Relaxed structures: BaSi2

Biaxial strain was applied to BaSi2 in the (001) plane. Positive strain is tensile. The atoms and the rest of the lattice relaxed, so that the only stress is the imposed one.

BaSi2 (P4332), relaxed in PBEsol+D3(BJ)-ATM+SOC (our DFT code):
{"group": "P4_332", "cell": {"a": 6.581}, "sites": [["Ba", "4a", 0.125, 0.125, 0.125], ["Si", "8c", 0.0809, 0.5809, 0.9191]]}

BaSi2 (P4332), relaxed in vdW-DF-C09 (SIESTA):
{"group": "P4_332", "cell": {"a": 6.707}, "sites": [["Ba", "4a", 0.125, 0.125, 0.125], ["Si", "8c", 0.0807, 0.5807, 0.9193]]}

BaSi2 (P4332), -2.4% biaxial strain in the (001) plane, relaxed in r2SCAN (our DFT code):
{"group": "P4_32_12", "cell": {"a": 6.578, "c": 6.881}, "sites": [["Ba", "4a", 0.1242, 0.8758, 0.25], ["Si", "8b", 0.0837, 0.6654, 0.7958]]}

BaSi2 (P4332), -2.4% biaxial strain in the (001) plane, relaxed in PBEsol (VASP):
{"group": "P4_32_12", "cell": {"a": 6.502, "c": 6.822}, "sites": [["Ba", "4a", 0.1236, 0.8764, 0.25], ["Si", "8b", 0.0838, 0.6655, 0.7987]]}

BaSi2 (P4332), -2.4% biaxial strain in the (001) plane, relaxed in PBEsol+D3(BJ)-ATM+SOC (our DFT code):
{"group": "P4_32_12", "cell": {"a": 6.423, "c": 6.745}, "sites": [["Ba", "4a", 0.1238, 0.8762, 0.25], ["Si", "8b", 0.0838, 0.6657, 0.7998]]}

BaSi2 (P4332), -2.4% biaxial strain in the (001) plane, relaxed in SOGGA (VASP):
{"group": "P4_32_12", "cell": {"a": 6.47, "c": 6.796}, "sites": [["Ba", "4a", 0.1235, 0.8765, 0.25], ["Si", "8b", 0.0842, 0.6653, 0.7994]]}

BaSi2 (P4332), -2.4% biaxial strain in the (001) plane, relaxed in HSE06 (VASP):
{"group": "P4_32_12", "cell": {"a": 6.55, "c": 6.851}, "sites": [["Ba", "4a", 0.1241, 0.8759, 0.25], ["Si", "8b", 0.0832, 0.6658, 0.7964]]}

BaSi2 (P4332), -1.2% biaxial strain in the (001) plane, relaxed in r2SCAN (our DFT code):
{"group": "P4_32_12", "cell": {"a": 6.659, "c": 6.808}, "sites": [["Ba", "4a", 0.1246, 0.8754, 0.25], ["Si", "8b", 0.0829, 0.6667, 0.7943]]}

BaSi2 (P4332), -1.2% biaxial strain in the (001) plane, relaxed in PBEsol (VASP):
{"group": "P4_32_12", "cell": {"a": 6.582, "c": 6.74}, "sites": [["Ba", "4a", 0.1242, 0.8758, 0.25], ["Si", "8b", 0.0824, 0.6672, 0.7962]]}

BaSi2 (P4332), -1.2% biaxial strain in the (001) plane, relaxed in PBEsol+D3(BJ)-ATM+SOC (our DFT code):
{"group": "P4_32_12", "cell": {"a": 6.502, "c": 6.661}, "sites": [["Ba", "4a", 0.1244, 0.8756, 0.25], ["Si", "8b", 0.0822, 0.6675, 0.7969]]}

BaSi2 (P4332), -1.2% biaxial strain in the (001) plane, relaxed in SOGGA (VASP):
{"group": "P4_32_12", "cell": {"a": 6.55, "c": 6.71}, "sites": [["Ba", "4a", 0.1242, 0.8758, 0.25], ["Si", "8b", 0.0827, 0.6671, 0.7965]]}

BaSi2 (P4332), +1.2% biaxial strain in the (001) plane, relaxed in r2SCAN (our DFT code):
{"group": "P4_32_12", "cell": {"a": 6.821, "c": 6.676}, "sites": [["Ba", "4a", 0.1255, 0.8745, 0.25], ["Si", "8b", 0.0818, 0.6685, 0.7912]]}

BaSi2 (P4332), +1.2% biaxial strain in the (001) plane, relaxed in PBEsol (VASP):
{"group": "P4_32_12", "cell": {"a": 6.742, "c": 6.59}, "sites": [["Ba", "4a", 0.1258, 0.8742, 0.25], ["Si", "8b", 0.0805, 0.6698, 0.7912]]}

BaSi2 (P4332), +1.2% biaxial strain in the (001) plane, relaxed in PBEsol+D3(BJ)-ATM+SOC (our DFT code):
{"group": "P4_32_12", "cell": {"a": 6.66, "c": 6.508}, "sites": [["Ba", "4a", 0.1257, 0.8743, 0.25], ["Si", "8b", 0.0799, 0.6703, 0.7914]]}

BaSi2 (P4332), +1.2% biaxial strain in the (001) plane, relaxed in SOGGA (VASP):
{"group": "P4_32_12", "cell": {"a": 6.709, "c": 6.556}, "sites": [["Ba", "4a", 0.1259, 0.8741, 0.25], ["Si", "8b", 0.0804, 0.6698, 0.7909]]}

BaSi2 (P4332), +2.4% biaxial strain in the (001) plane, relaxed in r2SCAN (our DFT code):
{"group": "P4_32_12", "cell": {"a": 6.902, "c": 6.618}, "sites": [["Ba", "4a", 0.1262, 0.8738, 0.25], ["Si", "8b", 0.0815, 0.669, 0.7896]]}

BaSi2 (P4332), +2.4% biaxial strain in the (001) plane, relaxed in PBEsol (VASP):
{"group": "P4_32_12", "cell": {"a": 6.822, "c": 6.525}, "sites": [["Ba", "4a", 0.1267, 0.8733, 0.25], ["Si", "8b", 0.0799, 0.6707, 0.789]]}

BaSi2 (P4332), +2.4% biaxial strain in the (001) plane, relaxed in PBEsol+D3(BJ)-ATM+SOC (our DFT code):
{"group": "P4_32_12", "cell": {"a": 6.739, "c": 6.443}, "sites": [["Ba", "4a", 0.1264, 0.8736, 0.25], ["Si", "8b", 0.0792, 0.6712, 0.7889]]}

BaSi2 (P4332), +2.4% biaxial strain in the (001) plane, relaxed in SOGGA (VASP):
{"group": "P4_32_12", "cell": {"a": 6.788, "c": 6.489}, "sites": [["Ba", "4a", 0.1267, 0.8733, 0.25], ["Si", "8b", 0.0797, 0.6706, 0.7884]]}

BaSi2 (P4332), +2.4% biaxial strain in the (001) plane, relaxed in HSE06 (VASP):
{"group": "P4_32_12", "cell": {"a": 6.872, "c": 6.591}, "sites": [["Ba", "4a", 0.1263, 0.8737, 0.25], ["Si", "8b", 0.0811, 0.6694, 0.7901]]}

BaSi2 (P4332), +2.4% biaxial strain in the (001) plane, relaxed in vdW-DF-C09 (SIESTA):
{"group": "P4_32_12", "cell": {"a": 6.868, "c": 6.571}, "sites": [["Ba", "4a", 0.1268, 0.8732, 0.25], ["Si", "8b", 0.079, 0.6714, 0.7896]]}

BaSi2 (P4332), +2.4% biaxial strain in the (001) plane, other dimensions held, relaxed in r2SCAN (our DFT code):
{"group": "P4_32_12", "cell": {"a": 6.902, "c": 6.74}, "sites": [["Ba", "4a", 0.1258, 0.8742, 0.25], ["Si", "8b", 0.082, 0.6684, 0.7911]]}

BaSi2 (P4332), +2.4% biaxial strain in the (001) plane, other dimensions held, relaxed in PBEsol (VASP):
{"group": "P4_32_12", "cell": {"a": 6.822, "c": 6.662}, "sites": [["Ba", "4a", 0.1259, 0.8741, 0.25], ["Si", "8b", 0.0809, 0.6696, 0.7912]]}

BaSi2 (P4332), +2.4% biaxial strain in the (001) plane, other dimensions held, relaxed in PBEsol+D3(BJ)-ATM+SOC (our DFT code):
{"group": "P4_32_12", "cell": {"a": 6.739, "c": 6.581}, "sites": [["Ba", "4a", 0.1258, 0.8742, 0.25], ["Si", "8b", 0.0803, 0.6701, 0.7914]]}

BaSi2 (P4332), +2.4% biaxial strain in the (001) plane, other dimensions held, relaxed in SOGGA (VASP):
{"group": "P4_32_12", "cell": {"a": 6.788, "c": 6.629}, "sites": [["Ba", "4a", 0.126, 0.874, 0.25], ["Si", "8b", 0.0808, 0.6695, 0.7909]]}
